Relaxed structures: AlN

In AlN, one Al atom in 24 was replaced by Na, Nb or Ir. All runs used one cell of 48 atoms, in which the atoms and the lattice relaxed.

Na substituting for Al in AlN (P63mc), 1 in 24, spin-polarized, relaxed in r2SCAN:
{"group": "R3", "cell": {"a": 10.838, "c": 15.007}, "sites": [["Al", "3a", 0, 0, 0], ["Al", "3a", 0, 0, 0.6645], ["Al", "9b", 0.0003, 0.6669, 0.1663], ["Al", "9b", 0.0004, 0.1692, 0.5006], ["Al", "9b", 0.0005, 0.1715, 0.1644], ["Al", "9b", 0.0006, 0.5008, 0.3331], ["Al", "9b", 0.0035, 0.5022, 0.6652], ["Al", "9b", 0.1659, 0.0006, 0.8326], ["Al", "9b", 0.1688, 0.8312, 0.3334], ["N", "3a", 0, 0, 0.1863], ["N", "3a", 0, 0, 0.5361], ["N", "3a", 0, 0, 0.8729], ["N", "9b", 0.0004, 0.6669, 0.0392], ["N", "9b", 0.0005, 0.5011, 0.8737], ["N", "9b", 0.0008, 0.5002, 0.5382], ["N", "9b", 0.0022, 0.1648, 0.7054], ["N", "9b", 0.141, 0.4739, 0.0445], ["N", "9b", 0.1665, 0.8317, 0.54], ["N", "9b", 0.1667, 0.0018, 0.038], ["Na", "3a", 0, 0, 0.3357]]}

Na substituting for Al in AlN (P63mc), 1 in 24, spin-polarized, relaxed in PBEsol:
{"group": "R3", "cell": {"a": 10.861, "c": 15.024}, "sites": [["Al", "3a", 0, 0, 0.0009], ["Al", "3a", 0, 0, 0.6645], ["Al", "9b", 0.0001, 0.6664, 0.833], ["Al", "9b", 0.0003, 0.1693, 0.5009], ["Al", "9b", 0.0006, 0.1702, 0.1646], ["Al", "9b", 0.0007, 0.5007, 0.3333], ["Al", "9b", 0.0035, 0.5024, 0.6649], ["Al", "9b", 0.1659, 0.0006, 0.8329], ["Al", "9b", 0.1687, 0.8309, 0.3333], ["N", "3a", 0, 0, 0.1862], ["N", "3a", 0, 0, 0.5361], ["N", "3a", 0, 0, 0.8732], ["N", "9b", 0.0003, 0.6669, 0.0391], ["N", "9b", 0.0005, 0.5011, 0.8736], ["N", "9b", 0.0007, 0.5001, 0.538], ["N", "9b", 0.0021, 0.1646, 0.7054], ["N", "9b", 0.1407, 0.4736, 0.0445], ["N", "9b", 0.1663, 0.8317, 0.54], ["N", "9b", 0.1673, 0.0017, 0.0377], ["Na", "3a", 0, 0, 0.3354]]}

Na substituting for Al in AlN (P63mc), 1 in 24, spin-polarized, relaxed in r2SCAN+D3(BJ)-ATM:
{"group": "R3", "cell": {"a": 10.815, "c": 14.97}, "sites": [["Al", "3a", 0, 0, 0.4978], ["Al", "3a", 0, 0, 0.8334], ["Al", "9b", 0.0002, 0.6669, 0.9997], ["Al", "9b", 0.0004, 0.1692, 0.334], ["Al", "9b", 0.0005, 0.1715, 0.9979], ["Al", "9b", 0.0005, 0.5008, 0.1665], ["Al", "9b", 0.0035, 0.5022, 0.4985], ["Al", "9b", 0.1659, 0.0007, 0.666], ["Al", "9b", 0.1687, 0.8311, 0.1667], ["N", "3a", 0, 0, 0.0198], ["N", "3a", 0, 0, 0.3695], ["N", "3a", 0, 0, 0.7062], ["N", "9b", 0.0003, 0.6669, 0.8726], ["N", "9b", 0.0004, 0.5011, 0.707], ["N", "9b", 0.0008, 0.5002, 0.3715], ["N", "9b", 0.0022, 0.1648, 0.5387], ["N", "9b", 0.1412, 0.4741, 0.8777], ["N", "9b", 0.1665, 0.8318, 0.3733], ["N", "9b", 0.1667, 0.0017, 0.8713], ["Na", "3a", 0, 0, 0.1689]]}

Nb substituting for Al in AlN (P63mc), 1 in 24, spin-polarized, relaxed in r2SCAN:
{"group": "R3", "cell": {"a": 10.848, "c": 14.927}, "sites": [["Al", "3a", 0, 0, 0.6622], ["Al", "3a", 0, 0, 0.9997], ["Al", "9b", 0.0002, 0.6665, 0.8327], ["Al", "9b", 0.0003, 0.1653, 0.8315], ["Al", "9b", 0.0004, 0.1733, 0.5006], ["Al", "9b", 0.0069, 0.5022, 0.665], ["Al", "9b", 0.1657, 0.0006, 0.1668], ["Al", "9b", 0.1663, 0.8317, 0.6664], ["Al", "9b", 0.1694, 0.339, 0.3323], ["N", "3a", 0, 0, 0.2036], ["N", "3a", 0, 0, 0.5307], ["N", "3a", 0, 0, 0.8718], ["N", "9b", 0.0012, 0.5013, 0.8726], ["N", "9b", 0.0013, 0.5004, 0.5376], ["N", "9b", 0.0016, 0.6672, 0.0383], ["N", "9b", 0.0029, 0.1649, 0.7033], ["N", "9b", 0.1458, 0.4791, 0.0417], ["N", "9b", 0.1659, 0.0028, 0.0389], ["N", "9b", 0.1672, 0.8313, 0.539], ["Nb", "3a", 0, 0, 0.3514]]}

Nb substituting for Al in AlN (P63mc), 1 in 24, spin-polarized, relaxed in PBEsol:
{"group": "R3", "cell": {"a": 10.865, "c": 14.925}, "sites": [["Al", "3a", 0, 0, 0.6618], ["Al", "3a", 0, 0, 0.9998], ["Al", "9b", 0.0002, 0.6668, 0.1659], ["Al", "9b", 0.0003, 0.1653, 0.8314], ["Al", "9b", 0.0004, 0.1732, 0.5006], ["Al", "9b", 0.0069, 0.5026, 0.6649], ["Al", "9b", 0.1653, 0.0006, 0.1677], ["Al", "9b", 0.1667, 0.832, 0.6665], ["Al", "9b", 0.1692, 0.8303, 0.3319], ["N", "3a", 0, 0, 0.2065], ["N", "3a", 0, 0, 0.5303], ["N", "3a", 0, 0, 0.8717], ["N", "9b", 0.001, 0.5014, 0.8722], ["N", "9b", 0.0014, 0.6672, 0.0381], ["N", "9b", 0.0015, 0.5006, 0.5374], ["N", "9b", 0.0027, 0.165, 0.703], ["N", "9b", 0.1471, 0.4804, 0.0409], ["N", "9b", 0.1656, 0.0025, 0.0394], ["N", "9b", 0.1674, 0.8313, 0.5389], ["Nb", "3a", 0, 0, 0.3539]]}

Nb substituting for Al in AlN (P63mc), 1 in 24, spin-polarized, relaxed in r2SCAN+D3(BJ)-ATM:
{"group": "R3", "cell": {"a": 10.825, "c": 14.886}, "sites": [["Al", "3a", 0, 0, 0.6621], ["Al", "3a", 0, 0, 0.9997], ["Al", "9b", 0.0002, 0.667, 0.166], ["Al", "9b", 0.0003, 0.1653, 0.8315], ["Al", "9b", 0.0004, 0.1734, 0.5007], ["Al", "9b", 0.007, 0.5023, 0.665], ["Al", "9b", 0.1656, 0.0006, 0.1669], ["Al", "9b", 0.1664, 0.8317, 0.6664], ["Al", "9b", 0.1694, 0.3391, 0.3323], ["N", "3a", 0, 0, 0.2037], ["N", "3a", 0, 0, 0.5306], ["N", "3a", 0, 0, 0.8717], ["N", "9b", 0.0012, 0.5014, 0.8726], ["N", "9b", 0.0014, 0.5004, 0.5376], ["N", "9b", 0.0016, 0.6672, 0.0383], ["N", "9b", 0.003, 0.1649, 0.7032], ["N", "9b", 0.1457, 0.479, 0.0417], ["N", "9b", 0.1659, 0.0028, 0.0389], ["N", "9b", 0.1672, 0.8312, 0.539], ["Nb", "3a", 0, 0, 0.3518]]}

Ir substituting for Al in AlN (P63mc), 1 in 24, spin-polarized, relaxed in r2SCAN:
{"group": "R3", "cell": {"a": 10.843, "c": 14.869}, "sites": [["Al", "3a", 0, 0, 0.4958], ["Al", "3a", 0, 0, 0.8329], ["Al", "9b", 0.0002, 0.6671, 0.6661], ["Al", "9b", 0.0004, 0.1726, 0.3327], ["Al", "9b", 0.0058, 0.5033, 0.499], ["Al", "9b", 0.1651, 0, 0.6647], ["Al", "9b", 0.1664, 0.4994, 0.6683], ["Al", "9b", 0.1671, 0.3347, 0.5], ["Al", "9b", 0.1674, 0.8298, 0.1654], ["Ir", "3a", 0, 0, 0.1808], ["N", "3a", 0, 0, 0.0412], ["N", "3a", 0, 0, 0.3622], ["N", "3a", 0, 0, 0.7051], ["N", "9b", 0.0003, 0.5014, 0.7055], ["N", "9b", 0.0006, 0.6669, 0.5385], ["N", "9b", 0.0019, 0.1647, 0.5362], ["N", "9b", 0.002, 0.5008, 0.3713], ["N", "9b", 0.1445, 0.4778, 0.8741], ["N", "9b", 0.1649, 0.0019, 0.8735], ["N", "9b", 0.1676, 0.8319, 0.3722]]}

Ir substituting for Al in AlN (P63mc), 1 in 24, spin-polarized, relaxed in PBEsol:
{"group": "R3", "cell": {"a": 10.868, "c": 14.848}, "sites": [["Al", "3a", 0, 0, 0.6617], ["Al", "3a", 0, 0, 0.9996], ["Al", "9b", 0.0002, 0.6674, 0.8327], ["Al", "9b", 0.0004, 0.1732, 0.4991], ["Al", "9b", 0.0062, 0.5038, 0.6657], ["Al", "9b", 0.165, 0.0001, 0.8311], ["Al", "9b", 0.1666, 0.0005, 0.1695], ["Al", "9b", 0.1669, 0.8294, 0.3318], ["Al", "9b", 0.1669, 0.3352, 0.6668], ["Ir", "3a", 0, 0, 0.3515], ["N", "3a", 0, 0, 0.2114], ["N", "3a", 0, 0, 0.5271], ["N", "3a", 0, 0, 0.8714], ["N", "9b", 0.0002, 0.5016, 0.8717], ["N", "9b", 0.001, 0.6673, 0.7049], ["N", "9b", 0.0018, 0.1645, 0.7022], ["N", "9b", 0.0024, 0.5009, 0.5377], ["N", "9b", 0.1451, 0.4783, 0.0399], ["N", "9b", 0.1644, 0.0017, 0.0407], ["N", "9b", 0.1677, 0.8318, 0.5387]]}
